Relaxed structures: Ag4Cu

Films of Ag4Cu with (001) faces were cut to different thicknesses. Each has the bulk's composition, and bare surfaces. Indices refer to the conventional cell of the ordered crystal (C2/c). On the cubic axes of the simpler crystal in which Cu and Ag aren't told apart, (001) is of the type {111}. The in-plane lattice was held at the bulk's, and all atoms relaxed.

Ag4Cu (C2/c), relaxed in r2SCAN:
{"group": "C2/c", "cell": {"a": 4.932, "b": 14.158, "c": 4.919, "beta": 109.46}, "sites": [["Ag", "4e", 0, 0.1416, 0.25], ["Ag", "4e", 0, 0.2456, 0.75], ["Ag", "4e", 0, 0.3506, 0.25], ["Ag", "4e", 0, 0.4526, 0.75], ["Cu", "4e", 0, 0.0474, 0.75]]}

Ag4Cu (C2/c), relaxed in PBEsol:
{"group": "C2/c", "cell": {"a": 4.879, "b": 13.989, "c": 4.877, "beta": 109.64}, "sites": [["Ag", "4e", 0, 0.1423, 0.25], ["Ag", "4e", 0, 0.2462, 0.75], ["Ag", "4e", 0, 0.3506, 0.25], ["Ag", "4e", 0, 0.4524, 0.75], ["Cu", "4e", 0, 0.0479, 0.75]]}

The (001) surface of Ag4Cu (C2/c), 4.6 Å film, relaxed in r2SCAN:
10
Lattice="4.9323 0 0 -2.4661 7.0796 0 0 0 15.289" pbc="T T F"
Ag 1.188 0.678 6.447
Ag 3.642 2.067 6.434
Ag 1.169 3.607 6.449
Ag -1.3 4.982 6.464
Cu 1.162 6.387 6.693
Cu 2.821 0.693 8.596
Ag 0.352 2.097 8.825
Ag 2.815 3.473 8.84
Ag -2.137 6.402 8.842
Ag 0.342 5.012 8.855

The (001) surface of Ag4Cu (C2/c), 4.6 Å film, relaxed in PBEsol:
10
Lattice="4.8786 0 0 -2.4393 6.9942 0 0 0 15.289" pbc="T T F"
Ag 1.173 0.672 6.462
Ag 3.601 2.046 6.45
Ag 1.157 3.555 6.466
Ag -1.284 4.921 6.479
Cu 1.153 6.307 6.688
Cu 2.787 0.687 8.601
Ag 0.346 2.073 8.81
Ag 2.783 3.439 8.823
Ag 0.339 4.948 8.839
Ag -2.111 6.323 8.827

The (001) surface of Ag4Cu (C2/c), 6.9 Å film, relaxed in r2SCAN:
15
Lattice="4.9323 0 0 -2.4661 7.0796 0 0 0 17.5779" pbc="T T F"
Ag 1.144 3.602 6.422
Ag -1.327 4.976 6.427
Ag 1.192 0.675 6.473
Ag 3.62 2.04 6.478
Cu 1.129 6.42 6.703
Cu 2.798 0.661 8.789
Ag 0.332 2.096 8.789
Ag 2.798 3.479 8.789
Ag 0.332 4.996 8.789
Ag -2.134 6.386 8.789
Cu -0.465 6.42 10.875
Ag 4.405 0.675 11.105
Ag 1.976 2.04 11.1
Ag -0.48 3.602 11.156
Ag 1.992 4.976 11.151

The (001) surface of Ag4Cu (C2/c), 6.9 Å film, relaxed in PBEsol:
15
Lattice="4.8786 0 0 -2.4393 6.9942 0 0 0 17.5779" pbc="T T F"
Ag 1.181 0.668 6.499
Ag 3.586 2.022 6.5
Ag 1.138 3.549 6.45
Ag -1.306 4.914 6.457
Cu 1.126 6.334 6.706
Cu 2.768 0.664 8.789
Ag 0.328 2.074 8.789
Ag 2.768 3.444 8.789
Ag 0.328 4.935 8.789
Ag -2.111 6.31 8.789
Cu -0.469 6.334 10.872
Ag 4.354 0.668 11.079
Ag 1.95 2.022 11.078
Ag -0.482 3.549 11.128
Ag 1.963 4.914 11.121

The (001) surface of Ag4Cu (C2/c), 9.2 Å film, relaxed in r2SCAN:
20
Lattice="4.9323 0 0 -2.4661 7.0796 0 0 0 19.8669" pbc="T T F"
Ag 3.621 2.065 6.448
Ag 1.144 3.638 6.416
Ag -1.32 5.008 6.432
Ag 1.199 0.699 6.47
Cu 1.142 6.449 6.721
Cu 2.793 0.677 8.797
Ag 0.317 2.123 8.756
Ag 2.787 3.495 8.757
Ag 0.327 5.043 8.815
Ag -2.105 6.408 8.806
Ag 4.382 0.672 11.061
Ag 1.95 2.036 11.052
Ag -0.511 3.584 11.11
Ag 1.959 4.957 11.111
Cu -0.516 6.402 11.07
Cu 1.134 0.63 13.146
Ag 3.597 2.072 13.435
Ag -1.345 5.015 13.418
Ag 1.078 6.381 13.397
Ag 1.133 3.442 13.451

The (001) surface of Ag4Cu (C2/c), 9.2 Å film, relaxed in PBEsol:
20
Lattice="4.8786 0 0 -2.4393 6.9942 0 0 0 19.8669" pbc="T T F"
Ag 1.181 0.69 6.503
Ag 3.58 2.044 6.484
Ag 1.132 3.582 6.453
Ag -1.305 4.943 6.469
Cu 1.133 6.36 6.732
Cu 2.761 0.677 8.805
Ag 0.314 2.098 8.769
Ag 2.757 3.46 8.769
Ag 0.321 4.977 8.821
Ag -2.087 6.329 8.815
Ag 1.93 2.018 11.046
Ag 4.339 0.666 11.052
Ag -0.505 3.535 11.097
Ag 1.938 4.897 11.098
Cu -0.509 6.317 11.062
Cu 1.119 0.634 13.135
Ag 3.557 2.051 13.398
Ag 1.12 3.412 13.414
Ag -1.329 4.95 13.383
Ag 1.071 6.304 13.364
